Crystal record: Y2Si3As4O3 (P-421m)

This crystal was modelled from Y2Si3N4O3 (P-421m) by replacing N by As.

PBE: plane-wave DFT (VASP), gave the structure
HSE06@PBE: hybrid DFT (GPAW), at the PBE geometry
SevenNet-0: machine-learned potential, relaxed for itself
rSCAN: meta-GGA DFT (VASP), at the PBE geometry

Computing times, on virtual CPUs of a shared server
Method | k-points | One run
PBE (VASP) | 3×3×4 | not given
rSCAN (VASP) | 3×3×4 | not given
HSE06@PBE (GPAW) | 2×2×2 | 4.6 min on 8 CPUs
SevenNet-0 | n/a | under 1 s on 1 CPU
One run is the wall time to compute the 24-atom cell from scratch, at fixed geometry with those k-points, plus any analysis of its bands, orbitals and charges, which differs between methods.

data_Y2Si3As4O3
_symmetry_space_group_name_H-M 'P-421m'
_symmetry_Int_Tables_number 113
_cell_length_a 9.494
_cell_length_b 9.494
_cell_length_c 5.372
_cell_angle_alpha 90
_cell_angle_beta 90
_cell_angle_gamma 90
loop_
_atom_site_label
_atom_site_fract_x
_atom_site_fract_y
_atom_site_fract_z
As1 0.1771 0.0695 0.7238
O1 0.4056 0.0944 0.2476
O2 0 0.5 0.2064
Si1 0.1185 0.6185 0.0527
Si2 0 0 0
Y1 0.1291 0.3709 0.56

Y has 3 O at 2.38 to 2.57 Å.

Band gap (eV): PBE gives 0.90, HSE06@PBE gives 1.54, rSCAN gives 1.12
Formation energy (eV/atom): PBE gives −1.361, SevenNet-0 gives −1.340
Volume per atom (Å³): PBE gives 20.17, SevenNet-0 gives 20.62
Bulk modulus (GPa): SevenNet-0 gives 57
Harmonic-mean hole mass (m_e): PBE gives 0.60

In PBE the gap is indirect; the valence edge is mainly As p and Y d.

At 0 K, SevenNet-0 finds no imaginary vibration in a supercell of 48 atoms.